Trigonal ZrAl5C4 from first principles

This crystal was derived from HfTi5C4 (P3m1; itself made from Ti3C2 by substitution) by replacing Hf by Zr, then replacing Ti by Al.

How was it computed?
The geometry is from r2SCAN (our DFT code, 500 eV cutoff) under symmetry constraints. Values from the hybrid HSE06 (our DFT code) and PBEsol (Quantum ESPRESSO) follow a separate relaxation.

Computing times, on virtual CPUs of a shared AMD EPYC server
Method | k-points | One run
r2SCAN (our DFT code) | 11×11×2 | 28 s on 1 CPU
r2SCAN (VASP) | 11×11×2 | not given
PBEsol (Quantum ESPRESSO) | 11×11×2 | not given
SCAN (VASP) | 11×11×2 | not given
MS1 (VASP) | 11×11×2 | not given
HSE06 (our DFT code) | 10×10×2 | 54 s on 2 CPUs
One run is the wall time to compute the 10-atom cell from scratch, at fixed geometry with those k-points, plus any analysis of its bands, orbitals and charges, which differs between methods.

A machine-learned potential finds that this structure, once disturbed, distorts and gains at least 90 meV per atom. The formation energy's elemental references include diamond-cubic C. HSE06 tends to make a metal's bands too wide and its moments too large, so a GGA is often nearer to measurement. The density of states is a broadened average over interpolated bands, and can be 20% or more from the value at the Fermi level itself.

What does the calculation predict?
Property | Method and value
Formation energy (eV/atom) | r2SCAN gives 0.001, HSE06 gives 0.062, PBEsol gives 0.093
Volume per atom (Å³) | r2SCAN gives 12.67, HSE06 gives 12.65, PBEsol gives 12.55
Density of states at E_F (states/eV per atom) | r2SCAN gives 0.29, HSE06 gives 0.25, PBEsol gives 0.32
Highest phonon at Γ (cm⁻¹) | HSE06 gives 665

It has no band gap in r2SCAN, and the states at the Fermi level are mainly Zr d and C p. It has none in HSE06 either.

What is known of its stability?
At 0 K, HSE06 finds it unstable, with imaginary vibration at the zone centre (down to 85i cm⁻¹).

Where are the atoms?
data_ZrAl5C4
_symmetry_space_group_name_H-M 'P3m1'
_symmetry_Int_Tables_number 156
_cell_length_a 3.182
_cell_length_b 3.182
_cell_length_c 14.448
_cell_angle_alpha 90
_cell_angle_beta 90
_cell_angle_gamma 120
loop_
_atom_site_label
_atom_site_fract_x
_atom_site_fract_y
_atom_site_fract_z
C1 0.3333 0.6667 0.902
C2 0 0 0.4236
C3 0.3333 0.6667 0.596
C4 0 0 0.0739
Al1 0 0 0.8389
Al2 0.3333 0.6667 0.3678
Al3 0 0 0.6549
Al4 0.6667 0.3333 0.9814
Al5 0.6667 0.3333 0.512
Zr1 0.3333 0.6667 0.1497